CuSnP2 (I-42d)

This crystal was built from ZnSnP2 (I-42d) by replacing Zn by Cu.

We optimised the atoms and lattice with plane-wave PBEsol, keeping the symmetry. For comparison we relaxed it with the machine-learned potential MACE-MPA-0.

Computing times, on virtual CPUs of a shared Intel Xeon (Granite Rapids) server
Method | k-points | One run
PBEsol | 9×9×9 | 2.7 min on 1 CPU
r2SCAN | 9×9×9 | 5.9 min on 2 CPUs
HSEsol | 5×5×5 | 4.2 min on 2 CPUs
MACE-MPA-0 | n/a | under 1 s on 1 CPU
One run is the wall time to compute the 8-atom cell from scratch, at fixed geometry with those k-points, plus any analysis of its bands, orbitals and charges, which differs between methods.

The density of states is a broadened average over interpolated bands, and can be 20% or more from the value at the Fermi level itself. The formation energy's elemental references include orthorhombic P.

The crystal is tetragonal (I-42d). Its primitive cell in JSON:
{"lattice_angstrom": [[-2.7348, 2.7348, 5.5409], [2.7348, -2.7348, 5.5409], [2.7348, 2.7348, -5.5409]], "species": ["P", "P", "P", "P", "Cu", "Cu", "Sn", "Sn"], "fractional": [[0.375, 0.3284, 0.4534], [0.6716, 0.125, 0.0466], [0.0784, 0.625, 0.9534], [0.875, 0.9216, 0.5466], [0.75, 0.25, 0.5], [0.0, 0.0, 0.0], [0.25, 0.75, 0.5], [0.5, 0.5, 0.0]]}

Property | PBEsol | MACE-MPA-0
Formation energy (eV/atom) | −0.025 | −0.030
Volume per atom (Å³) | 20.72 | 21.85
Bulk modulus (GPa) | n/a | 62
Density of states at E_F (states/eV per atom) | 0.48 | n/a
Shear modulus (GPa) | n/a | 23
Debye temperature from elasticity (K) | n/a | 266
Highest phonon at Γ (cm⁻¹) | 336 | 277

It has no band gap in PBEsol, and the states at the Fermi level are mainly P p and Cu d.

At 0 K, PBEsol finds no imaginary vibration at the zone centre.